Tetragonal LiLaAg4Ge4 from first principles

This crystal was derived from LiLaAu4Ge4 (P4mm; itself made from LaPt2Ge2 by substitution) by replacing Au by Ag.

The geometry is from PBEsol (VASP, 520 eV cutoff) under symmetry constraints. Values from the machine-learned potential MACE-MPA-0 follow a separate relaxation.

Computing times, on virtual CPUs of a shared server
Method | k-points | One run
PBEsol (VASP) | 8×8×3 | 3.8 min on 2 CPUs
r2SCAN (VASP) | 8×8×3 | 13 min on 2 CPUs
MACE-MPA-0 | n/a | under 1 s on 1 CPU
One run is the wall time to compute the 10-atom cell from scratch, at fixed geometry with those k-points, plus any analysis of its bands, orbitals and charges, which differs between methods.

A machine-learned potential finds that this structure, once disturbed, distorts and gains at least 49 meV per atom. The density of states is a broadened average over interpolated bands, and can be 20% or more from the value at the Fermi level itself.

The crystal is tetragonal (P4mm). Its primitive cell in extended XYZ format, in Å:
10
Lattice="4.2427 0 0 0 4.2427 0 0 0 11.1901" pbc="T T T"
Li 2.121 2.121 8.884
Ge 2.121 0 5.566
Ge 0 2.121 5.566
Ge 0 0 9.598
Ge 2.121 2.121 1.488
La 0 0 2.668
Ag 2.121 0 11.124
Ag 0 2.121 11.124
Ag 0 0 7.118
Ag 2.121 2.121 4.004

At 0 K, MACE-MPA-0 finds it unstable, with imaginary vibration at the zone centre (down to 35i cm⁻¹).

Formation energy (eV/atom): PBEsol gives −0.182, MACE-MPA-0 gives −0.158
Volume per atom (Å³): PBEsol gives 20.14, MACE-MPA-0 gives 21.39
Density of states at E_F (states/eV per atom): PBEsol gives 0.44

It has no band gap in PBEsol.